Crystal record: TaFeNi2 (P4/mmm)

TaFeNi2 was built from TaCoNi2 (P4/mmm) by replacing Co by Fe.

r2SCAN: meta-GGA DFT (our DFT code), gave the structure
PBEsol: plane-wave DFT (our DFT code), relaxed for itself
r2SCAN+SOC: meta-GGA DFT (VASP), at the r2SCAN geometry

Computing times, on virtual CPUs of a shared AMD EPYC server
Method | k-points | One run
r2SCAN (our DFT code) | 10×10×9 | 77 s on 1 CPU
PBEsol (our DFT code) | 10×10×9 | 49 s on 1 CPU
r2SCAN+SOC (VASP) | 10×10×9 | not given
r2SCAN+rVV10 (our DFT code) | 10×10×9 | 77 s on 2 CPUs
OFR2 (VASP) | 10×10×9 | not given
HSE06 (our DFT code) | 8×8×7 | 73 s on 4 CPUs
RPA@PBEsol (VASP) | n/a | not given
One run is the wall time to compute the 4-atom cell from scratch, at fixed geometry with those k-points, plus any analysis of its bands, orbitals and charges, which differs between methods. The RPA's time for a cell covers about twenty starts of its program, on the primitive cell and several k-meshes, which count as one run.

r2SCAN tends to overstate a metal's moments. The density of states is a broadened average over interpolated bands, and can be 20% or more from the value at the Fermi level itself. The spins were started parallel, and another order may lie lower.

Property | r2SCAN | PBEsol | r2SCAN+SOC
Formation energy (eV/atom) | −0.126 | −0.272 | n/a
Spin moment per atom (μB) | 0.23 | 0.20 | 0.23
Volume per atom (Å³) | 12.11 | 11.84 | n/a
Bulk modulus (GPa) | n/a | 244 | n/a
Density of states at E_F (states/eV per atom) | 0.46 | 0.90 | 0.53
Shear modulus (GPa) | n/a | 120 | n/a

It has no band gap in r2SCAN, and the states at the Fermi level are mainly Fe d and Ni d. The machine-learned potential SevenNet-l3i5 disagrees on the shear modulus, giving 57 GPa. The hybrid HSE12s in our DFT code has no result, as its electronic state failed the program's own checks.

At 0 K, r2SCAN finds it unstable against strain, though PBEsol finds no imaginary vibration at the zone centre. The RPA's numerical error is about 5 meV per atom in a crystal with a clear gap and 15 in one without (40 in a magnetic metal), or at times three times that, so it doesn't resolve smaller differences. Its formation energies count from magnetic elements whose own energies can be 0.1 to 0.2 eV per atom off. In RPA@PBEsol (VASP), at the r2SCAN geometry and so with some strain energy, this crystal's formation energy from the elements is −0.184 eV/atom.

The crystal is tetragonal (P4/mmm). Its primitive cell in JSON:
{"lattice_angstrom": [[3.5788, 0.0, 0.0], [0.0, 3.5788, 0.0], [0.0, 0.0, 3.7814]], "species": ["Fe", "Ni", "Ni", "Ta"], "fractional": [[0.5, 0.5, 0.0], [0.0, 0.5, 0.5], [0.5, 0.0, 0.5], [0.0, 0.0, 0.0]]}